Relaxed structures: Ni3Si4

Films of Ni3Si4 with (010) faces were cut to different thicknesses. Each has the bulk's composition, and bare surfaces. The in-plane lattice was held at the bulk's, and all atoms relaxed.

The (010) surface of Ni3Si4 (C2/m), 3.6 Å film, relaxed in r2SCAN:
14
Lattice="10.6261 -0.0046 0 -0.857 4.558 0 0 0 14.8023" pbc="T T F"
Si 9.176 1.255 6.114
Si 2.886 0.561 6.327
Ni 2.444 2.782 6.408
Ni 7.012 1.71 6.585
Si 6.16 3.791 6.976
Si 0.225 2.731 7.089
Ni 0.264 0.32 7.377
Ni 4.621 1.957 7.425
Si 3.803 4.104 7.714
Si 8.493 3.039 7.826
Ni 8.498 0.562 8.217
Ni 1.583 4.053 8.394
Si 1.998 1.715 8.475
Si 6.334 1.018 8.689

The (010) surface of Ni3Si4 (C2/m), 3.6 Å film, relaxed in PBEsol:
14
Lattice="10.5934 -0.0002 0 -0.8525 4.5557 0 0 0 14.8023" pbc="T T F"
Si 9.146 1.216 6.112
Si 2.852 0.556 6.318
Ni 2.449 2.789 6.402
Ni 6.99 1.708 6.578
Si 6.14 3.793 6.975
Si 0.234 2.726 7.06
Ni 0.27 0.315 7.381
Ni 4.6 1.962 7.421
Si 3.784 4.108 7.742
Si 8.471 3.04 7.827
Ni 8.474 0.569 8.224
Ni 1.569 4.045 8.401
Si 2.019 1.721 8.484
Si 6.318 1.062 8.691

The (010) surface of Ni3Si4 (C2/m), 5.4 Å film, relaxed in r2SCAN:
21
Lattice="10.6261 -0.0046 0 -0.857 4.558 0 0 0 16.6026" pbc="T T F"
Si 3.291 0.698 6.475
Ni 7.254 1.671 6.507
Ni 2.515 2.883 6.507
Si 6.478 3.855 6.475
Ni 4.885 2.277 6.624
Si 9.54 1.278 6.655
Si 0.229 3.275 6.655
Ni 0 0 8.301
Ni 8.208 0.37 8.301
Si 5.866 1.028 8.301
Si 1.611 1.717 8.301
Si 8.158 2.836 8.301
Si 3.903 3.525 8.301
Ni 1.561 4.183 8.301
Si 9.54 1.278 9.948
Si 0.229 3.275 9.948
Ni 4.885 2.277 9.978
Si 3.291 0.698 10.127
Ni 7.254 1.671 10.096
Ni 2.515 2.883 10.096
Si 6.478 3.855 10.127

The (010) surface of Ni3Si4 (C2/m), 5.4 Å film, relaxed in PBEsol:
21
Lattice="10.5934 -0.0002 0 -0.8525 4.5557 0 0 0 16.6026" pbc="T T F"
Si 3.309 0.684 6.491
Ni 7.232 1.686 6.511
Ni 2.509 2.869 6.511
Si 6.432 3.872 6.491
Si 9.523 1.266 6.645
Ni 4.87 2.278 6.606
Si 0.218 3.29 6.645
Ni 0 0 8.301
Ni 8.181 0.383 8.301
Si 5.828 1.049 8.301
Si 1.59 1.713 8.301
Si 8.15 2.842 8.301
Si 3.913 3.506 8.301
Ni 1.56 4.173 8.301
Si 9.522 1.266 9.958
Ni 4.87 2.278 9.997
Si 0.218 3.289 9.957
Si 3.309 0.684 10.112
Ni 7.232 1.686 10.091
Ni 2.509 2.869 10.091
Si 6.432 3.872 10.112

The (010) surface of Ni3Si4 (C2/m), 7.2 Å film, relaxed in r2SCAN:
28
Lattice="10.6261 -0.0046 0 -0.857 4.558 0 0 0 18.4029" pbc="T T F"
Si 3.272 0.681 6.481
Ni 7.246 1.649 6.484
Ni 2.523 2.904 6.484
Si 6.497 3.872 6.481
Si 9.524 1.293 6.572
Ni 4.884 2.277 6.623
Si 0.244 3.259 6.573
Ni 0 0 8.155
Si 1.591 1.665 8.162
Si 8.179 2.888 8.161
Si 5.852 1.062 8.288
Si 3.917 3.492 8.288
Ni 8.25 0.451 8.383
Ni 1.519 4.102 8.382
Ni 7.261 1.821 10.02
Ni 2.508 2.732 10.021
Si 9.659 1.211 10.115
Si 0.11 3.343 10.115
Si 3.294 0.612 10.241
Ni 4.884 2.277 10.248
Si 6.475 3.942 10.241
Ni 0 0 11.78
Si 5.987 0.98 11.831
Si 3.783 3.576 11.83
Ni 8.265 0.623 11.919
Si 1.612 1.596 11.922
Si 8.156 2.958 11.922
Ni 1.504 3.931 11.919

The (010) surface of Ni3Si4 (C2/m), 7.2 Å film, relaxed in PBEsol:
28
Lattice="10.5934 -0.0002 0 -0.8525 4.5557 0 0 0 18.4029" pbc="T T F"
Si 3.278 0.679 6.505
Ni 7.231 1.657 6.493
Ni 2.51 2.898 6.493
Si 6.463 3.876 6.505
Si 9.516 1.267 6.568
Ni 4.87 2.278 6.609
Si 0.224 3.286 6.569
Ni 0 0 8.183
Si 1.562 1.671 8.179
Si 8.179 2.884 8.179
Si 5.817 1.078 8.293
Si 3.924 3.477 8.293
Ni 8.218 0.45 8.382
Ni 1.523 4.105 8.382
Ni 7.246 1.827 10.021
Ni 2.495 2.729 10.021
Si 9.647 1.199 10.11
Si 0.094 3.356 10.11
Si 3.308 0.606 10.224
Ni 4.87 2.278 10.22
Si 6.432 3.949 10.224
Ni 0 0 11.794
Si 5.948 1.01 11.835
Si 3.794 3.547 11.834
Ni 8.233 0.62 11.91
Si 1.592 1.598 11.898
Si 8.148 2.957 11.898
Ni 1.508 3.936 11.91

The (010) surface of Ni3Si4 (C2/m), 9.0 Å film, relaxed in r2SCAN:
35
Lattice="10.6261 -0.0046 0 -0.857 4.558 0 0 0 20.2031" pbc="T T F"
Si 3.282 0.654 6.491
Ni 7.263 1.697 6.481
Ni 2.505 2.86 6.482
Si 6.487 3.902 6.49
Si 9.516 1.299 6.588
Si 0.252 3.248 6.594
Ni 4.884 2.278 6.68
Ni 0.001 0 8.181
Si 1.614 1.65 8.207
Si 8.156 2.906 8.206
Si 5.897 1.029 8.27
Si 3.873 3.526 8.272
Ni 8.254 0.487 8.387
Ni 1.518 4.071 8.389
Si 3.342 0.647 10.104
Si 9.737 1.152 10.102
Ni 7.25 1.795 10.101
Ni 4.885 2.277 10.102
Ni 2.519 2.758 10.102
Si 0.032 3.401 10.101
Si 6.427 3.907 10.099
Ni 8.251 0.483 11.814
Ni 1.515 4.066 11.816
Si 5.896 1.027 11.931
Si 3.872 3.525 11.933
Si 1.613 1.648 11.997
Si 8.155 2.903 11.996
Ni -0.858 4.557 12.022
Ni 4.885 2.275 13.524
Si 9.517 1.305 13.61
Si 0.253 3.255 13.615
Si 3.282 0.652 13.713
Ni 7.264 1.693 13.721
Ni 2.506 2.857 13.722
Si 6.487 3.899 13.712

The (010) surface of Ni3Si4 (C2/m), 9.0 Å film, relaxed in PBEsol:
35
Lattice="10.5934 -0.0002 0 -0.8525 4.5557 0 0 0 20.2031" pbc="T T F"
Si 3.29 0.65 6.522
Ni 7.248 1.701 6.493
Ni 2.493 2.854 6.493
Si 6.451 3.905 6.522
Si 9.508 1.277 6.588
Si 0.232 3.277 6.59
Ni 4.87 2.278 6.655
Ni 0 0 8.197
Si 1.586 1.653 8.223
Si 8.155 2.902 8.223
Si 5.859 1.051 8.274
Si 3.882 3.505 8.274
Ni 8.221 0.486 8.394
Ni 1.52 4.069 8.394
Si 3.358 0.637 10.102
Si 9.715 1.154 10.101
Ni 7.232 1.807 10.101
Ni 4.87 2.278 10.102
Ni 2.509 2.749 10.102
Si 0.026 3.401 10.102
Si 6.382 3.919 10.101
Ni 8.221 0.486 11.809
Ni 1.52 4.069 11.809
Si 5.859 1.051 11.929
Si 3.882 3.505 11.929
Ni 0 0 12.006
Si 1.586 1.653 11.981
Si 8.155 2.902 11.98
Ni 4.871 2.278 13.548
Si 9.509 1.279 13.613
Si 0.233 3.279 13.615
Si 3.29 0.65 13.681
Ni 7.248 1.701 13.71
Ni 2.493 2.854 13.71
Si 6.451 3.905 13.681
